Relaxed structures: ZrCo2

In ZrCo2, every Zr atom was replaced by Ti, Nb, Hf or Ta. Each began in the structure of ZrCo2, and the atoms and the lattice relaxed within its symmetry.

ZrCo2 (Fd-3m), relaxed in revTPSS (VASP):
{"group": "Fd-3m", "origin": 2, "cell": {"a": 6.814}, "sites": [["Co", "16c", 0, 0, 0], ["Zr", "8b", 0.125, 0.125, 0.625]]}

TiCo2 (Fd-3m), relaxed in LDA (VASP):
{"group": "Fd-3m", "origin": 2, "cell": {"a": 6.486}, "sites": [["Co", "16c", 0, 0, 0], ["Ti", "8b", 0.125, 0.125, 0.625]]}

TiCo2 (Fd-3m), relaxed in revTPSS (VASP):
{"group": "Fd-3m", "origin": 2, "cell": {"a": 6.557}, "sites": [["Co", "16c", 0, 0, 0], ["Ti", "8b", 0.125, 0.125, 0.625]]}

NbCo2 (Fd-3m), relaxed in LDA (VASP):
{"group": "Fd-3m", "origin": 2, "cell": {"a": 6.588}, "sites": [["Co", "16c", 0, 0, 0], ["Nb", "8b", 0.125, 0.125, 0.625]]}

NbCo2 (Fd-3m), relaxed in revTPSS (VASP):
{"group": "Fd-3m", "origin": 2, "cell": {"a": 6.67}, "sites": [["Co", "16c", 0, 0, 0], ["Nb", "8b", 0.125, 0.125, 0.625]]}

HfCo2 (Fd-3m), relaxed in LDA (VASP):
{"group": "Fd-3m", "origin": 2, "cell": {"a": 6.697}, "sites": [["Co", "16c", 0, 0, 0], ["Hf", "8b", 0.125, 0.125, 0.625]]}

HfCo2 (Fd-3m), relaxed in revTPSS (VASP):
{"group": "Fd-3m", "origin": 2, "cell": {"a": 6.767}, "sites": [["Co", "16c", 0, 0, 0], ["Hf", "8b", 0.125, 0.125, 0.625]]}

TaCo2 (Fd-3m), relaxed in LDA (VASP):
{"group": "Fd-3m", "origin": 2, "cell": {"a": 6.588}, "sites": [["Co", "16c", 0, 0, 0], ["Ta", "8b", 0.125, 0.125, 0.625]]}

TaCo2 (Fd-3m), relaxed in PBEsol (GPAW):
{"group": "Fd-3m", "origin": 2, "cell": {"a": 6.653}, "sites": [["Co", "16c", 0, 0, 0], ["Ta", "8b", 0.125, 0.125, 0.625]]}

TaCo2 (Fd-3m), relaxed in revTPSS (VASP):
{"group": "Fd-3m", "origin": 2, "cell": {"a": 6.646}, "sites": [["Co", "16c", 0, 0, 0], ["Ta", "8b", 0.125, 0.125, 0.625]]}

TaCo2 (Fd-3m), relaxed in PBE (CP2K):
{"group": "Fd-3m", "origin": 2, "cell": {"a": 6.718}, "sites": [["Co", "16c", 0, 0, 0], ["Ta", "8b", 0.125, 0.125, 0.625]]}

TaCo2 (Fd-3m), held on the lattice of ZrCo2, spin-polarized, relaxed in LDA (VASP):
{"group": "Fd-3m", "origin": 2, "cell": {"a": 6.741}, "sites": [["Co", "16c", 0, 0, 0], ["Ta", "8b", 0.125, 0.125, 0.625]]}

TaCo2 (Fd-3m), held on the lattice of ZrCo2, spin-polarized, relaxed in revTPSS (VASP) (doubtful):
{"group": "Fd-3m", "origin": 2, "cell": {"a": 6.814}, "sites": [["Co", "16c", 0, 0, 0], ["Ta", "8b", 0.125, 0.125, 0.625]]}
